Relaxed structures: InGaTe2

The amount of Br in InGaTe2 was varied, by putting it in place of one Te atom (site 5 of 6) in cells of 36 and 12 atoms. In each cell the atoms and the lattice relaxed.

InGaTe2 (P3m1), relaxed in LDA (CP2K):
{"group": "P3m1", "cell": {"a": 4.157, "c": 25.382}, "sites": [["Ga", "1a", 0, 0, 0.8975], ["Ga", "1a", 0, 0, 0.9926], ["Ga", "1b", "1/3", "2/3", 0.3265], ["In", "1b", "1/3", "2/3", 0.2248], ["In", "1c", "2/3", "1/3", 0.5591], ["In", "1c", "2/3", "1/3", 0.6671], ["Te", "1a", 0, 0, 0.1683], ["Te", "1a", 0, 0, 0.3744], ["Te", "1b", "1/3", "2/3", 0.5024], ["Te", "1b", "1/3", "2/3", 0.724], ["Te", "1c", "2/3", "1/3", 0.0401], ["Te", "1c", "2/3", "1/3", 0.8502]]}

Br substituting for Te (site 5 of 6) in InGaTe2 (P3m1), 5.56% Br, relaxed in r2SCAN+D3(BJ) (VASP):
{"group": "P31m", "cell": {"a": 7.235, "c": 26.065}, "sites": [["Br", "1a", 0, 0, 0.28], ["Ga", "1a", 0, 0, 0.6739], ["Ga", "2b", "1/3", "2/3", 0.6739], ["Ga", "3c", 0, 0.3336, 0.0087], ["Ga", "3c", 0, 0.334, 0.1021], ["In", "1a", 0, 0, 0.774], ["In", "2b", "1/3", "2/3", 0.774], ["In", "3c", 0, 0.6552, 0.3334], ["In", "3c", 0, 0.6624, 0.4408], ["Te", "1a", 0, 0, 0.4941], ["Te", "2b", "1/3", "2/3", 0.274], ["Te", "2b", "1/3", "2/3", 0.4976], ["Te", "3c", 0, 0.3334, 0.6271], ["Te", "3c", 0, 0.3334, 0.8296], ["Te", "3c", 0, 0.6669, 0.9624], ["Te", "3c", 0, 0.6677, 0.1486]]}

Br substituting for Te (site 5 of 6) in InGaTe2 (P3m1), 5.56% Br, relaxed in rev-vdW-DF2 (VASP):
{"group": "P31m", "cell": {"a": 7.302, "c": 25.811}, "sites": [["Br", "1a", 0, 0, 0.2799], ["Ga", "1a", 0, 0, 0.6733], ["Ga", "2b", "1/3", "2/3", 0.6733], ["Ga", "3c", 0, 0.3338, 0.0072], ["Ga", "3c", 0, 0.3341, 0.1026], ["In", "1a", 0, 0, 0.7754], ["In", "2b", "1/3", "2/3", 0.7753], ["In", "3c", 0, 0.6514, 0.3323], ["In", "3c", 0, 0.6619, 0.4423], ["Te", "1a", 0, 0, 0.4967], ["Te", "2b", "1/3", "2/3", 0.2704], ["Te", "2b", "1/3", "2/3", 0.5006], ["Te", "3c", 0, 0.3334, 0.625], ["Te", "3c", 0, 0.3334, 0.8322], ["Te", "3c", 0, 0.6671, 0.9596], ["Te", "3c", 0, 0.6679, 0.1504]]}

Br substituting for Te (site 5 of 6) in InGaTe2 (P3m1), 5.56% Br, relaxed in LDA (CP2K):
{"group": "P31m", "cell": {"a": 7.18, "c": 25.347}, "sites": [["Br", "1a", 0, 0, 0.2803], ["Ga", "1a", 0, 0, 0.6732], ["Ga", "2b", "1/3", "2/3", 0.6732], ["Ga", "3c", 0, 0.3338, 0.0076], ["Ga", "3c", 0, 0.3344, 0.103], ["In", "1a", 0, 0, 0.7751], ["In", "2b", "1/3", "2/3", 0.7751], ["In", "3c", 0, 0.6524, 0.3324], ["In", "3c", 0, 0.6626, 0.4415], ["Te", "1a", 0, 0, 0.4964], ["Te", "2b", "1/3", "2/3", 0.271], ["Te", "2b", "1/3", "2/3", 0.4997], ["Te", "3c", 0, 0.3333, 0.832], ["Te", "3c", 0, 0.3335, 0.6248], ["Te", "3c", 0, 0.667, 0.9599], ["Te", "3c", 0, 0.6679, 0.1509]]}

Br substituting for Te (site 5 of 6) in InGaTe2 (P3m1), 16.7% Br, relaxed in r2SCAN+D3(BJ) (VASP):
12
Lattice="2.0615 -3.5706 0 -4.1525 -0.0171 0.0783 0.472 0.2725 -25.8881" pbc="T T T"
Ga -1.206 -3.063 -25.546
Ga -1.158 -3.036 -23.116
Te 0.94 -1.824 -21.951
Br -1.067 -0.603 -18.651
In 1.216 -1.665 -16.933
In 0.148 0.099 -14.634
Te 0.143 -2.284 -13.079
Te -1.819 -3.417 -9.66
Ga -1.78 -1.014 -8.456
In -1.737 -0.989 -5.851
Te -1.727 -3.364 -4.359
Te 0.375 -2.151 -0.934

Br substituting for Te (site 5 of 6) in InGaTe2 (P3m1), 16.7% Br, relaxed in rev-vdW-DF2 (VASP):
12
Lattice="2.083 -3.6078 0 -4.1931 -0.0157 0.0803 0.4946 0.2855 -25.5783" pbc="T T T"
Ga -1.186 -3.076 -25.285
Ga -1.135 -3.047 -22.827
Te 0.983 -1.824 -21.651
Br -1.058 -0.597 -18.485
In 1.222 -1.686 -16.744
In 0.136 0.092 -14.407
Te 0.139 -2.312 -12.83
Te -1.835 -3.451 -9.6
Ga -1.796 -1.023 -8.378
In -1.749 -0.996 -5.748
Te -1.737 -3.395 -4.24
Te 0.391 -2.166 -1.006

Br substituting for Te (site 5 of 6) in InGaTe2 (P3m1), 16.7% Br, relaxed in LDA (CP2K):
12
Lattice="2.0451 -3.5421 0 -4.1204 -0.0175 0.0793 0.49 0.2829 -25.067" pbc="T T T"
Ga -1.172 -3.025 -24.745
Ga -1.123 -2.996 -22.333
Te 0.959 -1.794 -21.173
Br -1.035 -0.584 -18.11
In 1.204 -1.653 -16.408
In 0.153 0.102 -14.173
Te 0.148 -2.262 -12.614
Te -1.801 -3.388 -9.429
Ga -1.76 -1.003 -8.225
In -1.717 -0.978 -5.646
Te -1.708 -3.334 -4.157
Te 0.374 -2.132 -0.959
